CsOsF6 (R-3m)

CsOsF6 was built from CsRuF6 (R-3m) by replacing Ru by Os.

How was it computed?
Structure relaxed by HSE06 in our DFT code. Also run on that structure: PBEsol+SOC (VASP). Relaxed separately: r2SCAN (our DFT code).

Computing times, on virtual CPUs of a shared AMD EPYC server
Method | k-points | One run
HSE06 (our DFT code) | 5×5×5 | 39 s on 4 CPUs
r2SCAN (our DFT code) | 5×5×5 | 52 s on 1 CPU
PBEsol+SOC (VASP) | 5×5×5 | not given
TM (VASP) | 5×5×5 | not given
r2SCAN+rVV10 (our DFT code) | 5×5×5 | 31 s on 1 CPU
HISS (our DFT code) | 3×3×3 | 63 s on 1 CPU
One run is the wall time to compute the 8-atom cell from scratch, at fixed geometry with those k-points, plus any analysis of its bands, orbitals and charges, which differs between methods. Semilocal runs correct the energies, forces and stresses of HISS (our DFT code) for a coarse k-mesh, and a single run's time leaves them out.

Bulk CsOsF6 was computed with parallel spins. At its relaxed geometry under PBEsol, the lower of two antiparallel starts ends within 15 meV per magnetic atom, so the true order is left open.

Where are the atoms?
The crystal is trigonal (R-3m). Its primitive cell in extended XYZ format, in Å:
8
Lattice="4.0765 2.3536 2.7561 -4.0765 2.3536 2.7561 0 -4.7072 2.7561" pbc="T T T"
F 1.317 -0.76 5.239
F -1.317 0.76 3.029
F 0 1.521 5.239
F 0 -1.521 3.029
F -1.317 -0.76 5.239
F 1.317 0.76 3.029
Os 0 0 4.134
Cs 0 0 0

Os has 6 F at 1.88 Å.

What does the calculation predict?
Property | HSE06 | r2SCAN | PBEsol+SOC
Band gap (eV) | 3.71 | 2.13 | 0.91
Formation energy (eV/atom) | −2.325 | −2.428 | n/a
Spin moment per atom (μB) | 0.38 | 0.38 | 0.35
Volume per atom (Å³) | 19.83 | 18.63 | n/a

The hybrid HISS in our DFT code disagrees on the band gap, giving 4.84 eV.

What has been measured?
A sample of this composition has been made, with a cell that fits R-3 (quoted by Mazej et al., 2007).

What is known of its stability?
At 0 K, HSE06 finds a vibration that is very soft or unstable.